Relaxed structures: BaRh2In

In BaRh2In, a fraction x of the Ba atoms was replaced by Ca. Every composition used one cell of 16 atoms with 4 of these sites, and the atoms and the lattice relaxed.

BaRh2In (R-3m), relaxed in PBEsol (VASP):
{"group": "R-3m", "cell": {"a": 4.621, "c": 16.291}, "sites": [["Ba", "3a", 0, 0, 0], ["In", "3b", 0, 0, 0.5], ["Rh", "6c", 0, 0, 0.1784]]}

Ba3CaRh8In4 (R-3m), relaxed in PBEsol (VASP):
{"group": "R-3m", "cell": {"a": 9.215, "c": 15.946}, "sites": [["Ba", "9e", 0, 0.5, 0], ["Ca", "3a", 0, 0, 0], ["In", "3b", 0, 0, 0.5], ["In", "9d", 0, 0.5, 0.5], ["Rh", "6c", 0, 0, 0.1712], ["Rh", "18h", 0.0015, 0.5008, 0.8175]]}

BaCaRh4In2 (P2/m), relaxed in PBEsol (VASP):
{"group": "P2/m", "cell": {"a": 5.852, "b": 4.59, "c": 7.381, "beta": 107.0}, "sites": [["Ba", "1h", 0.5, 0.5, 0.5], ["Ca", "1a", 0, 0, 0], ["In", "1c", 0, 0, 0.5], ["In", "1e", 0.5, 0.5, 0], ["Rh", "2m", 0.3512, 0, 0.8257], ["Rh", "2n", 0.1282, 0.5, 0.689]]}

BaCa3Rh8In4 (R-3m), relaxed in PBEsol (VASP):
{"group": "R-3m", "cell": {"a": 9.165, "c": 15.089}, "sites": [["Ba", "3b", 0, 0, 0.5], ["Ca", "9d", 0, 0.5, 0.5], ["In", "3a", 0, 0, 0], ["In", "9e", 0, 0.5, 0], ["Rh", "6c", 0, 0, 0.3082], ["Rh", "18h", 0.0012, 0.5006, 0.6804]]}

CaRh2In (R-3m), relaxed in r2SCAN (VASP):
{"group": "R-3m", "cell": {"a": 4.603, "c": 14.755}, "sites": [["Ca", "3a", 0, 0, 0], ["In", "3b", 0, 0, 0.5], ["Rh", "6c", 0, 0, 0.1849]]}

CaRh2In (R-3m), relaxed in PBEsol (VASP):
{"group": "R-3m", "cell": {"a": 4.567, "c": 14.501}, "sites": [["Ca", "3a", 0, 0, 0], ["In", "3b", 0, 0, 0.5], ["Rh", "6c", 0, 0, 0.1873]]}
